Relaxed structures: SnSi3C

In SnSi3C, every Sn atom was replaced by Ge or Pb. Each began in the structure of SnSi3C, and the atoms and the lattice relaxed within its symmetry.

PbSi3C (C2/m), held on the lattice of SnSi3C, relaxed in PBE (VASP):
{"group": "C2/m", "cell": {"a": 11.576, "b": 3.238, "c": 10.272, "beta": 115.86}, "sites": [["C", "4i", 0.0048, 0, 0.9267], ["Pb", "4i", 0.1167, 0.5, 0.4694], ["Si", "4i", 0.0756, 0.5, 0.1815], ["Si", "4i", 0.174, 0, 0.9393], ["Si", "4i", 0.2016, 0, 0.7327]]}
